Relaxed structures: Ga4Al6P5Sb5

The amount of As in Ga4Al6P5Sb5 was varied, by putting it in place of one P atom (site 4 of 5) in cells of 40 and 20 atoms. In each cell the atoms and the lattice relaxed.

Ga4Al6P5Sb5 (Cm), relaxed in PBEsol:
{"group": "Cm", "cell": {"a": 33.546, "b": 4.106, "c": 7.101, "beta": 94.12}, "sites": [["Al", "2a", 0.096, 0, 0.7264], ["Al", "2a", 0.2032, 0.5, 0.9199], ["Al", "2a", 0.2972, 0.5, 0.6218], ["Al", "2a", 0.2981, 0, 0.0796], ["Al", "2a", 0.4057, 0.5, 0.3008], ["Al", "2a", 0.4099, 0, 0.804], ["Ga", "2a", 0.0015, 0, 0.0041], ["Ga", "2a", 0.1003, 0.5, 0.1767], ["Ga", "2a", 0.1925, 0, 0.3759], ["Ga", "2a", 0.4965, 0, 0.495], ["P", "2a", 0.0735, 0, 0.0328], ["P", "2a", 0.1719, 0.5, 0.2126], ["P", "2a", 0.2745, 0.5, 0.9317], ["P", "2a", 0.4762, 0.5, 0.3228], ["P", "2a", 0.4806, 0, 0.829], ["Sb", "2a", 0.0741, 0.5, 0.518], ["Sb", "2a", 0.1741, 0, 0.7297], ["Sb", "2a", 0.271, 0, 0.4191], ["Sb", "2a", 0.3764, 0, 0.1197], ["Sb", "2a", 0.3771, 0.5, 0.6302]]}

Ga4Al6P5Sb5 (Cm), relaxed in r2SCAN:
{"group": "Cm", "cell": {"a": 33.642, "b": 4.119, "c": 7.123, "beta": 94.09}, "sites": [["Al", "2a", 0.0961, 0, 0.7256], ["Al", "2a", 0.2031, 0.5, 0.9196], ["Al", "2a", 0.2973, 0.5, 0.6216], ["Al", "2a", 0.2981, 0, 0.0799], ["Al", "2a", 0.4055, 0.5, 0.3003], ["Al", "2a", 0.4095, 0, 0.804], ["Ga", "2a", 0.0016, 0, 0.0038], ["Ga", "2a", 0.1003, 0.5, 0.1776], ["Ga", "2a", 0.1928, 0, 0.3768], ["Ga", "2a", 0.4965, 0, 0.4951], ["P", "2a", 0.0736, 0, 0.0315], ["P", "2a", 0.172, 0.5, 0.2127], ["P", "2a", 0.2744, 0.5, 0.9312], ["P", "2a", 0.4759, 0.5, 0.3226], ["P", "2a", 0.48, 0, 0.829], ["Sb", "2a", 0.074, 0.5, 0.5188], ["Sb", "2a", 0.1742, 0, 0.7299], ["Sb", "2a", 0.2713, 0, 0.4195], ["Sb", "2a", 0.3764, 0, 0.1204], ["Sb", "2a", 0.3772, 0.5, 0.6301]]}

Ga4Al6P5Sb5 (Cm), relaxed in HSE12s:
{"group": "Cm", "cell": {"a": 33.622, "b": 4.109, "c": 7.119, "beta": 94.03}, "sites": [["Al", "2a", 0.0963, 0, 0.7252], ["Al", "2a", 0.2032, 0.5, 0.9195], ["Al", "2a", 0.2974, 0.5, 0.6217], ["Al", "2a", 0.2981, 0, 0.0802], ["Al", "2a", 0.4055, 0.5, 0.3005], ["Al", "2a", 0.4093, 0, 0.8041], ["Ga", "2a", 0.0015, 0, 0.0033], ["Ga", "2a", 0.1004, 0.5, 0.1773], ["Ga", "2a", 0.1929, 0, 0.377], ["Ga", "2a", 0.4964, 0, 0.4952], ["P", "2a", 0.0736, 0, 0.0309], ["P", "2a", 0.1721, 0.5, 0.2128], ["P", "2a", 0.2744, 0.5, 0.9312], ["P", "2a", 0.4759, 0.5, 0.3225], ["P", "2a", 0.4798, 0, 0.8289], ["Sb", "2a", 0.074, 0.5, 0.5189], ["Sb", "2a", 0.1742, 0, 0.7303], ["Sb", "2a", 0.2715, 0, 0.4199], ["Sb", "2a", 0.3764, 0, 0.1206], ["Sb", "2a", 0.3772, 0.5, 0.6302]]}

As substituting for P (site 4 of 5) in Ga4Al6P5Sb5 (Cm), 10% As, relaxed in HSE06:
40
Lattice="-0.5026 -4.1155 7.1286 0.5137 -4.1251 -7.1333 16.8355 2.0375 0.001" pbc="T T T"
Sb 11.347 -2.077 -5.21
Al 13.972 -2.081 -5.179
Sb 4.461 -4.125 -4.491
Al 7.152 -4.134 -4.436
Sb 14.627 -4.142 -3.709
Ga 0.382 -6.182 -3.538
Ga 0.369 -2.063 -3.529
Sb 7.907 -2.066 -2.997
Ga 10.528 -2.027 -2.715
P 0.989 -4.123 -2.308
Al 3.342 -4.126 -2.144
As 11.155 -4.134 -1.521
P 11.16 -0.014 -1.522
Ga 13.62 -4.14 -1.258
Ga 13.557 -0.02 -1.267
Sb 4.228 -6.187 -0.864
Sb 4.227 -2.064 -0.864
Al 6.845 -6.194 -0.574
Al 6.842 -2.069 -0.572
P 14.408 -6.206 -0.217
P 14.407 -2.072 -0.215
Ga 16.808 -2.076 -0.025
P 7.537 -4.132 0.502
P 7.566 -0.011 0.492
Al 9.918 -4.132 0.619
Al 9.958 -0.012 0.565
P 0.591 -6.184 1.221
P 0.604 -2.058 1.227
Al 2.952 -6.188 1.385
Al 2.958 -2.058 1.389
Sb 10.84 -2.071 1.921
Al 13.466 -2.08 1.952
Sb 3.921 -4.125 2.639
Al 6.6 -4.131 2.699
Sb 14.108 -4.138 3.427
Sb 7.397 -2.079 4.134
Ga 10.019 -2.118 4.416
P 0.474 -4.117 4.826
Al 2.824 -4.121 4.992
Ga 16.291 -2.087 7.106

As substituting for P (site 4 of 5) in Ga4Al6P5Sb5 (Cm), 10% As, relaxed in PBEsol:
40
Lattice="-0.4996 -4.0956 7.1239 0.5004 -4.1022 -7.1276 16.8022 2.0477 0.0174" pbc="T T T"
Sb 11.323 -2.051 -5.193
Al 13.95 -2.052 -5.165
Sb 4.457 -4.097 -4.479
Al 7.138 -4.104 -4.427
Sb 14.589 -4.104 -3.684
Ga 0.385 -6.149 -3.535
Ga 0.38 -2.052 -3.527
Sb 7.897 -2.047 -2.983
Ga 10.515 -2.004 -2.702
P 0.955 -4.1 -2.3
Al 3.307 -4.098 -2.152
As 11.131 -4.099 -1.501
P 11.139 -0.001 -1.506
Ga 13.529 -0.003 -1.257
Ga 13.588 -4.101 -1.245
Sb 4.21 -6.149 -0.847
Sb 4.214 -2.048 -0.847
Al 6.826 -6.153 -0.569
Al 6.828 -2.051 -0.568
P 14.368 -6.161 -0.217
P 14.373 -2.042 -0.215
Ga 16.777 -2.045 -0.006
P 7.512 -4.103 0.509
P 7.547 -0.004 0.496
Al 9.893 -4.096 0.629
Al 9.938 0.002 0.575
P 0.555 -6.15 1.221
P 0.571 -2.046 1.224
Al 2.909 -6.153 1.387
Al 2.923 -2.039 1.39
Sb 10.825 -2.046 1.933
Al 13.453 -2.054 1.961
Sb 3.918 -4.099 2.645
Al 6.587 -4.103 2.703
Sb 14.082 -4.102 3.449
Sb 7.394 -2.062 4.142
Ga 10.014 -2.091 4.424
P 0.444 -4.097 4.829
Al 2.793 -4.095 4.981
Ga 16.268 -2.053 7.12

As substituting for P (site 4 of 5) in Ga4Al6P5Sb5 (Cm), 10% As, relaxed in r2SCAN:
40
Lattice="-0.5097 -4.1229 7.1318 0.5021 -4.1193 -7.1302 16.8352 2.0761 0.0044" pbc="T T T"
Sb 11.338 -2.048 -5.207
Al 13.963 -2.045 -5.172
Sb 4.453 -4.113 -4.488
Al 7.14 -4.115 -4.429
Sb 14.612 -4.108 -3.704
Ga 0.371 -6.18 -3.535
Ga 0.368 -2.06 -3.529
Sb 7.897 -2.047 -2.992
Ga 10.518 -2.002 -2.711
P 0.977 -4.12 -2.301
Al 3.333 -4.116 -2.142
As 11.141 -4.11 -1.512
P 11.153 0.011 -1.516
Ga 13.605 -4.108 -1.254
Ga 13.552 0.013 -1.266
Sb 4.214 -6.178 -0.857
Sb 4.222 -2.055 -0.86
Al 6.83 -6.179 -0.567
Al 6.836 -2.053 -0.568
P 14.384 -6.177 -0.211
P 14.392 -2.04 -0.212
Ga 16.797 -2.038 -0.017
P 7.523 -4.117 0.508
P 7.559 0.005 0.495
Al 9.905 -4.11 0.627
Al 9.952 0.011 0.572
P 0.58 -6.184 1.223
P 0.601 -2.057 1.224
Al 2.94 -6.183 1.394
Al 2.956 -2.051 1.394
Sb 10.833 -2.049 1.924
Al 13.459 -2.052 1.958
Sb 3.915 -4.119 2.642
Al 6.59 -4.118 2.706
Sb 14.096 -4.111 3.433
Sb 7.389 -2.066 4.138
Ga 10.011 -2.098 4.42
P 0.463 -4.121 4.832
Al 2.816 -4.118 4.994
Ga 16.284 -2.053 7.114

As substituting for P (site 4 of 5) in Ga4Al6P5Sb5 (Cm), 20% As, relaxed in HSE06:
20
Lattice="0 4.134 0 -0.5098 0 7.1283 16.8874 -2.067 -0.0006" pbc="T T T"
P 7.55 0 0.501
Al 9.935 0 0.621
P 0.613 2.067 1.221
Al 2.972 2.067 1.395
Sb 10.869 2.067 1.909
Al 13.501 2.067 1.956
Sb 3.941 0 2.639
Al 6.616 0 2.702
Sb 14.161 0 3.417
Ga -0.123 2.067 3.593
Sb 7.397 2.067 4.125
Ga 10.022 2.067 4.386
P 0.473 0 4.831
Al 2.833 0 4.991
As 10.673 0 5.614
Ga 13.15 0 5.867
Sb 3.725 2.067 6.266
Al 6.344 2.067 6.554
P 13.945 2.067 6.92
Ga 16.354 2.067 7.113

As substituting for P (site 4 of 5) in Ga4Al6P5Sb5 (Cm), 20% As, relaxed in PBEsol:
20
Lattice="0 4.1236 0 -0.5113 0 7.108 16.8415 -2.0618 -0.0075" pbc="T T T"
P 7.525 0 0.494
Al 9.904 0 0.614
P 0.589 2.062 1.217
Al 2.944 2.062 1.388
Sb 10.843 2.062 1.9
Al 13.474 2.062 1.938
Sb 3.931 0 2.631
Al 6.602 0 2.693
Sb 14.119 0 3.407
Ga -0.124 2.062 3.585
Sb 7.39 2.062 4.115
Ga 10.01 2.062 4.374
P 0.458 0 4.815
Al 2.812 0 4.973
As 10.65 0 5.597
Ga 13.116 0 5.849
Sb 3.712 2.062 6.25
Al 6.325 2.062 6.535
P 13.911 2.062 6.882
Ga 16.308 2.062 7.082

As substituting for P (site 4 of 5) in Ga4Al6P5Sb5 (Cm), 20% As, relaxed in r2SCAN:
20
Lattice="0 4.1355 0 -0.5108 0 7.1295 16.8868 -2.0677 -0.0032" pbc="T T T"
P 7.551 0 0.501
Al 9.937 0 0.618
P 0.608 2.068 1.22
Al 2.967 2.068 1.394
Sb 10.869 2.068 1.911
Al 13.503 2.068 1.953
Sb 3.94 0 2.64
Al 6.619 0 2.702
Sb 14.16 0 3.417
Ga -0.127 2.068 3.594
Sb 7.402 2.068 4.127
Ga 10.026 2.068 4.388
P 0.469 0 4.831
Al 2.829 0 4.992
As 10.676 0 5.613
Ga 13.149 0 5.863
Sb 3.723 2.068 6.266
Al 6.343 2.068 6.556
P 13.941 2.068 6.916
Ga 16.346 2.068 7.109

As substituting for P (site 4 of 5) in Ga4Al6P5Sb5 (Cm), 20% As, relaxed in HSE12s:
20
Lattice="0 4.1263 0 -0.5069 0 7.1258 16.879 -2.0631 0.0056" pbc="T T T"
P 7.546 0 0.505
Al 9.93 0 0.625
P 0.614 2.063 1.221
Al 2.971 2.063 1.395
Sb 10.864 2.063 1.913
Al 13.495 2.063 1.961
Sb 3.94 0 2.64
Al 6.614 0 2.704
Sb 14.156 0 3.421
Ga -0.121 2.063 3.592
Sb 7.395 2.063 4.126
Ga 10.019 2.063 4.389
P 0.474 0 4.829
Al 2.833 0 4.99
As 10.67 0 5.616
Ga 13.145 0 5.869
Sb 3.725 2.063 6.265
Al 6.343 2.063 6.554
P 13.939 2.063 6.924
Ga 16.347 2.063 7.118
